Relaxed structures: Sc6GaN7

The amount of C in Sc6GaN7 was varied, by putting it in place of one N atom (site 1 of 4) in cells of 70, 28 and 14 atoms. In each cell the atoms and the lattice relaxed.

Sc6GaN7 (I4/mmm), relaxed in r2SCAN (our DFT code):
{"group": "I4/mmm", "cell": {"a": 3.165, "c": 31.14}, "sites": [["Ga", "2a", 0, 0, 0], ["N", "2b", 0, 0, 0.5], ["N", "4e", 0, 0, 0.0687], ["N", "4e", 0, 0, 0.2137], ["N", "4e", 0, 0, 0.3584], ["Sc", "4e", 0, 0, 0.1414], ["Sc", "4e", 0, 0, 0.2862], ["Sc", "4e", 0, 0, 0.4315]]}

Sc6GaN7 (I4/mmm), relaxed in LDA (VASP):
{"group": "I4/mmm", "cell": {"a": 3.122, "c": 30.766}, "sites": [["Ga", "2a", 0, 0, 0], ["N", "2b", 0, 0, 0.5], ["N", "4e", 0, 0, 0.0693], ["N", "4e", 0, 0, 0.2138], ["N", "4e", 0, 0, 0.3582], ["Sc", "4e", 0, 0, 0.1417], ["Sc", "4e", 0, 0, 0.2861], ["Sc", "4e", 0, 0, 0.4309]]}

Sc6GaN7 (I4/mmm), relaxed in vdW-DF3-opt2 (Quantum ESPRESSO):
{"group": "I4/mmm", "cell": {"a": 3.159, "c": 31.127}, "sites": [["Ga", "2a", 0, 0, 0], ["N", "2b", 0, 0, 0.5], ["N", "4e", 0, 0, 0.0695], ["N", "4e", 0, 0, 0.2139], ["N", "4e", 0, 0, 0.3582], ["Sc", "4e", 0, 0, 0.1418], ["Sc", "4e", 0, 0, 0.2861], ["Sc", "4e", 0, 0, 0.4309]]}

Sc6GaN7 (I4/mmm), relaxed in r2SCAN+rVV10 (our DFT code):
{"group": "I4/mmm", "cell": {"a": 3.159, "c": 31.082}, "sites": [["Ga", "2a", 0, 0, 0], ["N", "2b", 0, 0, 0.5], ["N", "4e", 0, 0, 0.0688], ["N", "4e", 0, 0, 0.2137], ["N", "4e", 0, 0, 0.3584], ["Sc", "4e", 0, 0, 0.1414], ["Sc", "4e", 0, 0, 0.2862], ["Sc", "4e", 0, 0, 0.4314]]}

C substituting for N (site 1 of 4) in Sc6GaN7 (I4/mmm), 2.86% C, relaxed in r2SCAN (our DFT code) (doubtful: the cells may differ in a second way, such as a distortion that only some of them made, so their differences needn't come from the stated change):
70
Lattice="-3.1766 -6.3465 0.0001 6.3534 -3.1734 0.0002 -1.5882 4.7595 15.5789" pbc="T T T"
N 1.54 -4.871 0.006
N -1.785 -4.793 0.004
N 4.615 -4.678 0.004
N 1.591 -1.521 0.005
Sc 1.602 -7.932 2.138
Sc -1.581 -4.763 2.106
Sc 1.604 -4.769 2.128
Sc 4.776 -4.759 2.118
N 0 -3.176 2.056
Sc 1.603 -1.585 2.135
N -0.008 -6.345 2.168
N 3.174 -6.349 2.167
N 3.159 -3.166 2.164
N -0.017 -0.012 2.162
Sc 0.003 -6.344 4.396
Sc 3.186 -6.349 4.396
N -1.585 -4.756 4.405
N 1.582 -4.757 4.407
Sc 0.003 -3.177 4.407
Sc 3.178 -3.175 4.397
N -1.585 -1.594 4.404
N 1.581 -1.592 4.407
N 4.764 -1.589 4.409
Sc 0.002 -0.004 4.396
N -3.178 -3.173 6.65
N -0.001 -3.175 6.64
N 3.176 -3.177 6.648
N 0.001 -0.001 6.649
N 3.174 -0.002 6.65
Sc -1.589 -4.763 6.656
Sc 1.591 -4.763 6.656
Sc -1.589 -1.587 6.656
Sc 1.59 -1.587 6.656
Sc 4.766 -1.588 6.654
N -1.59 -4.759 8.899
N 1.584 -4.762 8.899
Sc -3.177 -3.176 8.914
Sc 0 -3.175 8.912
Sc 3.177 -3.174 8.915
N -1.587 -1.588 8.898
N 1.587 -1.591 8.898
N 4.764 -1.589 8.899
Sc -0.001 -0.001 8.914
Sc 3.178 -0.002 8.914
N -3.175 -3.166 11.14
N -0.002 -3.176 11.147
N 3.168 -3.182 11.141
N 0.005 -0.008 11.14
N 3.166 0.003 11.141
Sc 1.589 -4.765 11.165
Sc -1.587 -1.582 11.165
Sc 1.598 -1.59 11.166
Sc -1.588 1.583 11.179
Sc 1.587 1.585 11.164
N 1.571 -4.764 13.414
Sc 0.008 -3.173 13.425
N -1.592 -1.593 13.408
N 1.579 -1.592 13.409
Sc 0.024 -0.023 13.433
Sc 3.17 0.015 13.446
N 1.58 1.596 13.411
Sc 0.023 3.187 13.427
Sc -3.187 -0.015 13.458
C -1.588 1.584 13.481
Ga -1.354 1.552 15.53
N -0.103 -3.181 15.575
Ga -4.66 -1.594 15.575
Ga -1.48 -1.644 15.575
Ga 1.698 -1.547 15.574
Ga 1.746 1.626 15.576

C substituting for N (site 1 of 4) in Sc6GaN7 (I4/mmm), 2.86% C, relaxed in PBEsol (our DFT code) (doubtful: the cells may differ in a second way, such as a distortion that only some of them made, so their differences needn't come from the stated change):
70
Lattice="-3.1498 -6.2977 -0.0002 6.2992 -3.1487 0.0006 -1.5733 4.7231 15.5145" pbc="T T T"
N -1.717 -4.777 0.004
N 1.564 -4.814 0.005
N 4.616 -4.629 0.004
N 1.615 -1.532 0.004
Sc 1.581 -7.872 2.14
Sc -1.572 -4.729 2.114
Sc 1.587 -4.73 2.13
Sc 4.729 -4.721 2.122
N 0.001 -3.152 2.074
Sc 1.584 -1.572 2.136
N 0 -6.295 2.174
N 3.153 -6.301 2.168
N 3.138 -3.142 2.178
N -0.01 -0.011 2.173
Sc 0.003 -6.296 4.386
Sc 3.157 -6.3 4.385
N -1.57 -4.72 4.394
N 1.571 -4.721 4.395
Sc 0.002 -3.152 4.39
Sc 3.152 -3.15 4.386
N -1.57 -1.582 4.394
N 1.57 -1.579 4.396
N 4.726 -1.575 4.4
Sc 0.002 -0.003 4.385
Sc -1.574 -4.726 6.631
Sc 1.578 -4.726 6.632
N 0.001 -3.151 6.616
N 3.151 -3.152 6.625
N -3.149 -3.149 6.624
Sc -1.574 -1.575 6.631
Sc 1.577 -1.575 6.632
Sc 4.726 -1.576 6.632
N 0.002 -0.001 6.625
N 3.149 -0.002 6.625
N -1.574 -4.722 8.859
N 1.573 -4.725 8.859
Sc -3.148 -3.151 8.874
Sc 0.002 -3.15 8.873
Sc 3.152 -3.15 8.875
N -1.571 -1.576 8.859
N 1.576 -1.578 8.859
N 4.726 -1.576 8.86
Sc 0.001 -0.001 8.875
Sc 3.152 -0.002 8.875
Sc 1.576 -4.729 11.111
N 3.145 -3.157 11.089
N -3.145 -3.143 11.088
N 0.001 -3.15 11.095
Sc -1.572 -1.57 11.11
Sc 1.585 -1.578 11.111
N 0.007 -0.007 11.09
N 3.143 0.002 11.089
Sc -1.574 1.572 11.124
Sc 1.574 1.574 11.11
N 1.565 -4.726 13.336
N -1.572 -1.58 13.335
N 1.572 -1.58 13.342
N 1.573 1.583 13.332
Sc 0.004 -3.15 13.359
Sc -3.162 -0.018 13.385
Sc 0.024 -0.021 13.367
Sc 3.139 0.016 13.378
C -1.573 1.572 13.403
Sc 0.022 3.165 13.362
N -0.055 -3.151 15.513
Ga -4.677 -1.58 15.509
Ga -1.511 -1.608 15.509
Ga 1.644 -1.553 15.509
Ga -1.406 1.543 15.46
Ga 1.674 1.613 15.51

C substituting for N (site 1 of 4) in Sc6GaN7 (I4/mmm), 2.86% C, relaxed in r2SCAN+rVV10 (our DFT code) (doubtful: the cells may differ in a second way, such as a distortion that only some of them made, so their differences needn't come from the stated change):
70
Lattice="-3.1683 -6.3319 0.0001 6.3362 -3.1658 0.0002 -1.5837 4.7484 15.5532" pbc="T T T"
N 1.547 -4.854 0.006
N -1.762 -4.793 0.004
N 4.613 -4.659 0.004
N 1.599 -1.527 0.005
Sc 1.595 -7.914 2.136
Sc -1.578 -4.752 2.104
Sc 1.599 -4.758 2.125
Sc 4.761 -4.747 2.114
N 0 -3.169 2.056
Sc 1.597 -1.581 2.132
N -0.005 -6.33 2.165
N 3.167 -6.334 2.163
N 3.152 -3.159 2.165
N -0.015 -0.012 2.161
Sc 0.002 -6.329 4.39
Sc 3.176 -6.335 4.389
N -1.58 -4.746 4.398
N 1.579 -4.746 4.399
Sc 0.002 -3.169 4.399
Sc 3.169 -3.167 4.39
N -1.58 -1.591 4.398
N 1.578 -1.588 4.4
N 4.753 -1.585 4.403
Sc 0.001 -0.004 4.389
Sc -1.585 -4.752 6.645
Sc 1.586 -4.752 6.645
N -3.169 -3.166 6.639
N 0 -3.168 6.629
N 3.168 -3.169 6.638
Sc -1.585 -1.583 6.645
Sc 1.586 -1.583 6.645
Sc 4.753 -1.584 6.644
N 0.001 -0.001 6.638
N 3.166 -0.002 6.639
N 1.581 -4.751 8.884
N -1.585 -4.748 8.884
Sc -3.169 -3.169 8.899
Sc 0 -3.167 8.897
Sc 3.169 -3.167 8.899
N -1.582 -1.584 8.884
N 1.584 -1.587 8.884
N 4.752 -1.585 8.885
Sc -0.001 -0.001 8.899
Sc 3.17 -0.002 8.899
Sc 1.585 -4.754 11.146
N -3.165 -3.159 11.121
N -0.001 -3.168 11.129
N 3.161 -3.174 11.122
Sc -1.583 -1.578 11.145
Sc 1.593 -1.586 11.146
N 0.006 -0.008 11.122
N 3.159 0.003 11.122
Sc 1.583 1.581 11.145
Sc -1.584 1.58 11.16
N 1.568 -4.753 13.389
Sc 0.007 -3.166 13.402
N -1.586 -1.589 13.385
N 1.576 -1.589 13.388
Sc -3.179 -0.016 13.433
Sc 0.024 -0.022 13.411
Sc 3.16 0.015 13.424
N 1.578 1.592 13.384
Sc 0.022 3.18 13.405
C -1.584 1.58 13.454
N -0.086 -3.171 15.55
Ga -4.669 -1.587 15.549
Ga -1.492 -1.633 15.549
Ga 1.68 -1.55 15.548
Ga -1.366 1.55 15.505
Ga 1.721 1.625 15.55

C substituting for N (site 1 of 4) in Sc6GaN7 (I4/mmm), 2.86% C, relaxed in HSE06 (our DFT code) (doubtful: the cells may differ in a second way, such as a distortion that only some of them made, so their differences needn't come from the stated change):
70
Lattice="-3.1696 -6.3333 -0.0004 6.3383 -3.1662 0.001 -1.5821 4.7495 15.5428" pbc="T T T"
Ga 0.098 -6.382 0.005
Ga -3.077 -6.339 0.004
Ga 3.276 -6.298 0.003
N 1.546 -4.855 0.003
N -1.765 -4.789 0.001
N 4.616 -4.663 0.002
Ga 3.314 -3.125 0.006
N 1.597 -1.53 0.003
N 0.001 -3.169 2.049
Sc 1.595 -7.915 2.136
Sc -1.579 -4.753 2.103
Sc 1.599 -4.76 2.124
Sc 4.762 -4.748 2.115
Sc 1.598 -1.581 2.131
N -0.005 -6.332 2.158
N 3.168 -6.335 2.156
N 3.154 -3.159 2.157
N -0.015 -0.012 2.154
Sc 0.002 -6.33 4.385
Sc 3.178 -6.336 4.385
N -1.58 -4.746 4.394
N 1.579 -4.747 4.396
Sc 0.002 -3.17 4.397
Sc 3.17 -3.168 4.386
N -1.58 -1.591 4.394
N 1.579 -1.589 4.396
N 4.755 -1.585 4.4
Sc 0.002 -0.004 4.385
Sc -1.585 -4.753 6.637
Sc 1.587 -4.753 6.638
N -3.17 -3.167 6.634
N 0 -3.168 6.625
N 3.17 -3.169 6.634
Sc -1.585 -1.584 6.637
Sc 1.587 -1.583 6.638
Sc 4.755 -1.584 6.637
N 0.001 -0.001 6.634
N 3.168 -0.002 6.635
N 1.582 -4.752 8.881
N -1.585 -4.749 8.881
Sc -3.169 -3.169 8.887
Sc 0.001 -3.168 8.887
Sc 3.17 -3.168 8.888
N -1.582 -1.585 8.88
N 1.585 -1.587 8.881
N 4.754 -1.585 8.884
Sc 0.001 -0.001 8.888
Sc 3.171 -0.002 8.888
Sc 1.585 -4.756 11.133
N -3.165 -3.161 11.118
N 0 -3.169 11.126
N 3.162 -3.174 11.12
Sc -1.583 -1.578 11.132
Sc 1.595 -1.587 11.134
N 0.006 -0.008 11.119
N 3.162 0.003 11.12
Sc -1.584 1.58 11.144
Sc 1.583 1.583 11.133
N 1.572 -4.755 13.383
Sc 0.008 -3.166 13.397
N -1.588 -1.588 13.378
N 1.577 -1.586 13.383
Sc -3.185 -0.019 13.425
Sc 0.027 -0.027 13.404
Sc 3.159 0.021 13.416
N 1.577 1.589 13.38
Sc 0.028 3.184 13.398
C -1.583 1.58 13.454
N -0.088 -3.171 15.539
Ga -1.358 1.55 15.505

C substituting for N (site 1 of 4) in Sc6GaN7 (I4/mmm), 7.14% C, relaxed in r2SCAN (our DFT code):
28
Lattice="-3.1752 3.1752 0 -3.1752 -3.1752 0 1.5876 1.5876 15.6073" pbc="T T T"
N -1.588 -1.588 0.026
Ga 0 0 0.007
N -1.588 1.588 0.026
Sc -1.588 -1.588 2.139
Sc -1.588 1.588 2.139
N -3.175 0 2.173
N 0 0 2.164
N -1.588 -1.588 4.43
Sc -3.175 0 4.41
Sc 0 0 4.413
N -1.588 1.588 4.43
Sc -1.588 -1.588 6.673
N -3.175 0 6.67
N 0 0 6.668
Sc -1.588 1.588 6.669
N -1.588 -1.588 8.921
Sc -3.175 0 8.93
Sc 0 0 8.93
N -1.588 1.588 8.915
Sc -1.588 -1.588 11.199
N -3.175 0 11.158
N 0 0 11.158
Sc -1.588 1.588 11.168
N -1.588 -1.588 13.466
Sc -3.175 0 13.48
Sc 0 0 13.48
C -1.588 1.588 13.467
Ga -1.588 1.588 15.586

C substituting for N (site 1 of 4) in Sc6GaN7 (I4/mmm), 7.14% C, relaxed in PBEsol (our DFT code):
28
Lattice="-3.1532 3.1532 0 -3.1532 -3.1532 0 1.5766 1.5766 15.5293" pbc="T T T"
N -1.577 -1.577 0.025
Ga 0 0 0.004
N -1.577 1.577 0.025
Sc -1.577 -1.577 2.141
Sc -1.577 1.577 2.14
N -3.153 0 2.183
N 0 0 2.172
N -1.577 -1.577 4.415
Sc -3.153 0 4.396
Sc 0 0 4.399
N -1.577 1.577 4.416
Sc -1.577 -1.577 6.644
N -3.153 0 6.641
N 0 0 6.638
Sc -1.577 1.577 6.639
N -1.577 -1.577 8.873
Sc -3.153 0 8.884
Sc 0 0 8.884
N -1.577 1.577 8.87
Sc -1.577 -1.577 11.139
N -3.153 0 11.097
N 0 0 11.097
Sc -1.577 1.577 11.106
N -1.577 -1.577 13.376
Sc -3.153 0 13.399
Sc 0 0 13.4
C -1.577 1.577 13.379
Ga -1.577 1.577 15.499

C substituting for N (site 1 of 4) in Sc6GaN7 (I4/mmm), 7.14% C, relaxed in vdW-DF3-opt2 (Quantum ESPRESSO):
28
Lattice="-3.1679 3.1679 0 -3.1679 -3.1679 0 1.5839 1.5839 15.6004" pbc="T T T"
N -1.584 -1.584 0.024
Ga 0 0 0.004
N -1.584 1.584 0.024
Sc -1.584 -1.584 2.151
N -3.168 0 2.2
N 0 0 2.187
Sc -1.584 1.584 2.15
N -1.584 -1.584 4.438
Sc -3.168 0 4.418
Sc 0 0 4.421
N -1.584 1.584 4.438
Sc -1.584 -1.584 6.674
N -3.168 0 6.673
N 0 0 6.67
Sc -1.584 1.584 6.67
N -1.584 -1.584 8.915
Sc -3.168 0 8.924
Sc 0 0 8.925
N -1.584 1.584 8.911
N -3.168 0 11.148
N 0 0 11.148
Sc -1.584 -1.584 11.188
Sc -1.584 1.584 11.156
N -1.584 -1.584 13.431
C -1.584 1.584 13.438
Sc -3.168 0 13.459
Sc 0 0 13.459
Ga -1.584 1.584 15.562

C substituting for N (site 1 of 4) in Sc6GaN7 (I4/mmm), 7.14% C, relaxed in r2SCAN+rVV10 (our DFT code):
28
Lattice="-3.1685 3.1685 0 -3.1685 -3.1685 0 1.5843 1.5843 15.5782" pbc="T T T"
N -1.584 -1.584 0.026
Ga 0 0 0.006
N -1.584 1.584 0.026
Sc -1.584 -1.584 2.137
Sc -1.584 1.584 2.136
N -3.169 0 2.17
N 0 0 2.161
N -1.584 -1.584 4.422
Sc -3.169 0 4.402
Sc 0 0 4.404
N -1.584 1.584 4.422
Sc -1.584 -1.584 6.66
N -3.169 0 6.658
N 0 0 6.656
Sc -1.584 1.584 6.656
N -1.584 -1.584 8.904
Sc -3.169 0 8.913
Sc 0 0 8.913
N -1.584 1.584 8.898
N -3.169 0 11.138
N 0 0 11.138
Sc -1.584 1.584 11.147
Sc -1.584 -1.584 11.179
N -1.584 -1.584 13.439
C -1.584 1.584 13.44
Sc -3.169 0 13.453
Sc 0 0 13.454
Ga -1.584 1.584 15.558

C substituting for N (site 1 of 4) in Sc6GaN7 (I4/mmm), 14.3% C, spin-polarized, relaxed in r2SCAN (our DFT code):
14
Lattice="0 -3.191 0 -3.191 0 0 1.5955 -1.5955 -15.5975" pbc="T T T"
N 0 -3.191 -15.552
Ga -1.596 -1.596 -15.588
Sc 0 -3.191 -13.451
N -1.596 -1.596 -13.43
N 0 -3.191 -11.172
Sc -1.596 -1.596 -11.185
Sc 0 -3.191 -8.934
N -1.596 -1.596 -8.942
N 0 -3.191 -6.7
Sc -1.596 -1.596 -6.68
N -1.596 -1.596 -4.471
Sc 0 -3.191 -4.439
C 0 -3.191 -2.124
Sc -1.596 -1.596 -2.112

C substituting for N (site 1 of 4) in Sc6GaN7 (I4/mmm), 14.3% C, spin-polarized, relaxed in PBEsol (our DFT code):
14
Lattice="0 -3.1687 0 -3.1687 0 0 1.5843 -1.5843 -15.5082" pbc="T T T"
N 0 -3.169 -15.467
Ga 1.584 -1.584 -15.506
Sc 0 -3.169 -13.363
N -1.584 -1.584 -13.338
N 0 -3.169 -11.103
Sc -1.584 -1.584 -11.113
Sc 0 -3.169 -8.878
N -1.584 -1.584 -8.887
N 0 -3.169 -6.662
Sc -1.584 -1.584 -6.641
Sc 0 -3.169 -4.417
N -1.584 -1.584 -4.447
C 0 -3.169 -2.131
Sc -1.584 -1.584 -2.112

C substituting for N (site 1 of 4) in Sc6GaN7 (I4/mmm), 14.3% C, spin-polarized, relaxed in LDA (VASP):
14
Lattice="0 -3.1458 0 -3.1458 0 0 1.5729 -1.5729 -15.3966" pbc="T T T"
N 0 -3.146 -15.357
Sc 0 -3.146 -13.264
N -1.573 -1.573 -13.245
N 0 -3.146 -11.024
Sc -1.573 -1.573 -11.034
Sc 0 -3.146 -8.813
N -1.573 -1.573 -8.823
N 0 -3.146 -6.613
Sc -1.573 -1.573 -6.592
Sc 0 -3.146 -4.383
N -1.573 -1.573 -4.411
C 0 -3.146 -2.118
Sc -1.573 -1.573 -2.101
Ga 0 0 0.001

C substituting for N (site 1 of 4) in Sc6GaN7 (I4/mmm), 14.3% C, spin-polarized, relaxed in r2SCAN+rVV10 (our DFT code):
14
Lattice="0 -3.1841 0 -3.1841 0 0 1.5921 -1.5921 -15.5692" pbc="T T T"
Ga -1.592 -1.592 -15.56
N 0 -3.184 -15.524
Sc 0 -3.184 -13.425
N -1.592 -1.592 -13.404
N 0 -3.184 -11.152
Sc -1.592 -1.592 -11.165
Sc 0 -3.184 -8.917
N -1.592 -1.592 -8.926
N 0 -3.184 -6.688
Sc -1.592 -1.592 -6.668
N -1.592 -1.592 -4.462
Sc 0 -3.184 -4.431
C 0 -3.184 -2.122
Sc -1.592 -1.592 -2.11
